Crystal record: In5S5I (P21/m)

This crystal was derived from In5S5Cl (P21/m) by replacing Cl by I.

Method
Structure relaxed by PBE in the program GPAW. Also run on that structure: the hybrid HSEsol (VASP). Relaxed separately: the machine-learned potential SevenNet-0.

Computing times, on virtual CPUs of a shared server
Method | k-points | One run
PBE (GPAW) | 2×5×1 | 4.2 min on 4 CPUs
SCAN (VASP) | 2×5×1 | not given
HSEsol (VASP) | 1×3×1 | not given
SevenNet-0 | n/a | under 1 s on 1 CPU
One run is the wall time to compute the 22-atom cell from scratch, at fixed geometry with those k-points, plus any analysis of its bands, orbitals and charges, which differs between methods.

The HSEsol k-mesh misses a band edge, which was reached by a step of 0.39 eV along the PBE bands. Spin-orbit coupling is left out of the properties listed below, though the crystal holds I. The formation energy's elemental references include the I2 molecule and the S8 molecule.

Structure
data_In5S5I
_symmetry_space_group_name_H-M 'P21/m'
_symmetry_Int_Tables_number 11
_cell_length_a 9.302
_cell_length_b 4.049
_cell_length_c 15.554
_cell_angle_alpha 90
_cell_angle_beta 93.64
_cell_angle_gamma 90
loop_
_atom_site_label
_atom_site_fract_x
_atom_site_fract_y
_atom_site_fract_z
S1 0.5353 0.25 0.5972
S2 0.1757 0.25 0.5001
S3 0.2975 0.25 0.2104
S4 0.0412 0.25 0.9024
S5 0.7952 0.25 0.3039
I1 0.3378 0.75 0.0106
In1 0.6536 0.25 0.4464
In2 0.1214 0.25 0.0727
In3 0.0443 0.25 0.6377
In4 0.2324 0.75 0.3006
In5 0.3508 0.25 0.8283

Properties
Property | PBE | HSEsol | SevenNet-0
Band gap (eV) | 0.94 | 1.58 | n/a
Formation energy (eV/atom) | −0.531 | n/a | −0.529
Volume per atom (Å³) | 26.57 | n/a | 26.81
Bulk modulus (GPa) | n/a | n/a | 26

In PBE the gap is indirect; the valence edge is mainly S p and In s; the conduction edge is mainly In s and S p. LDA in the program VASP disagrees on the volume per atom, giving 23.58 Å³. Local-orbital LDA in the program CP2K disagrees on the volume per atom, giving 23.77 Å³.

Stability
At 0 K, SevenNet-0 finds no imaginary vibration in a supercell of 44 atoms.